Mn2CuSn (Ama2)

The starting structure is that of Mn3Sn (P6_3/mmc), with 1/3 of the Mn replaced by Cu in one ordered arrangement.

Method
PBEsol: plane-wave DFT (GPAW), gave the structure
PET-OMat-S: machine-learned potential, relaxed for itself
LDA: all-electron DFT (FLEUR), at the PBEsol geometry

Computing times, on virtual CPUs of a shared Intel Xeon server
Method | k-points | One run
PBEsol (GPAW) | 8×8×8 | 4.3 min on 8 CPUs
LDA (FLEUR) | 8×8×8 | not given
PET-OMat-S | n/a | under 1 s on 1 CPU
One run is the wall time to compute the 8-atom cell from scratch, at fixed geometry with those k-points, plus any analysis of its bands, orbitals and charges, which differs between methods.

The formation energy's elemental references include antiferromagnetic fcc Mn. The density of states is a broadened average over interpolated bands, and can be 20% or more from the value at the Fermi level itself. Bulk Mn2CuSn was computed with parallel spins. At its relaxed geometry under PBEsol, one antiparallel start ends about 40 meV per magnetic atom higher, and no other order was tried.

Properties
Property | PBEsol | PET-OMat-S | LDA
Formation energy (eV/atom) | 0.123 | 0.104 | n/a
Spin moment per atom (μB) | 1.09 | n/a | 0.99
Volume per atom (Å³) | 13.69 | 14.66 | n/a
Bulk modulus (GPa) | n/a | 67 | n/a
Density of states at E_F (states/eV per atom) | 0.77 | n/a | 0.91

It has no band gap in PBEsol, and the states at the Fermi level are mainly Mn d.

Stability
At 0 K, PET-OMat-S finds no imaginary vibration in a supercell of 64 atoms. In PBEsol it is unstable against its elements.

Structure
data_Mn2CuSn
_symmetry_space_group_name_H-M 'Ama2'
_symmetry_Int_Tables_number 40
_cell_length_a 4.279
_cell_length_b 9.409
_cell_length_c 5.44
_cell_angle_alpha 90
_cell_angle_beta 90
_cell_angle_gamma 90
loop_
_atom_site_label
_atom_site_fract_x
_atom_site_fract_y
_atom_site_fract_z
Mn1 0.25 0.1511 0.9899
Mn2 0.25 0.4259 0.2635
Cu1 0.75 0.0784 0.2478
Sn1 0.25 0.1717 0.4987